Crystal record: SrMg2Sn2 (P4/nmm)

The starting structure is a calculated one from the Open Quantum Materials Database.

The geometry is from r2SCAN (our DFT code, 500 eV cutoff) under symmetry constraints. Values from PBEsol (our DFT code) and the machine-learned potential PET-OMAD-S follow a separate relaxation.

Computing times, on virtual CPUs of a shared AMD EPYC server
Method | k-points | One run
r2SCAN (our DFT code) | 7×7×3 | 58 s on 1 CPU
r2SCAN (VASP) | 7×7×3 | not given
PBEsol (our DFT code) | 7×7×3 | 28 s on 1 CPU
r2SCAN+rVV10 (our DFT code) | 7×7×3 | 37 s on 1 CPU
MS-PBEl (VASP) | 7×7×3 | not given
HSE06 (our DFT code) | 7×7×3 | 49 s on 8 CPUs
HISS+SOC (our DFT code) | 7×7×3 | 3.7 min on 16 CPUs
PET-OMAD-S | n/a | under 1 s on 1 CPU
One run is the wall time to compute the 10-atom cell from scratch, at fixed geometry with those k-points, plus any analysis of its bands, orbitals and charges, which differs between methods.

The density of states is a broadened average over interpolated bands, and can be 20% or more from the value at the Fermi level itself.

Formation energy (eV/atom): r2SCAN gives −0.491, PBEsol gives −0.459, PET-OMAD-S gives −0.457
Volume per atom (Å³): r2SCAN gives 27.92, PBEsol gives 27.32, PET-OMAD-S gives 27.32
Bulk modulus (GPa): PBEsol gives 42
Density of states at E_F (states/eV per atom): r2SCAN gives 0.16, PBEsol gives 0.18

It has no band gap in r2SCAN, and the states at the Fermi level are mainly Sn p. It has none in HSE06 or HISS+SOC either.

At 0 K, PET-OMAD-S finds a vibration that is very soft or unstable.

{"space_group": "P4/nmm (No. 129, origin choice 1)", "abc_angstrom": [4.79, 4.79, 12.166], "angles": [90, 90, 90], "sites": [["Mg", "2a", 0, 0, 0], ["Mg", "2c", 0, 0.5, 0.364], ["Sr", "2c", 0.5, 0, 0.2537], ["Sn", "2b", 0, 0, 0.5], ["Sn", "2c", 0, 0.5, 0.1379]]}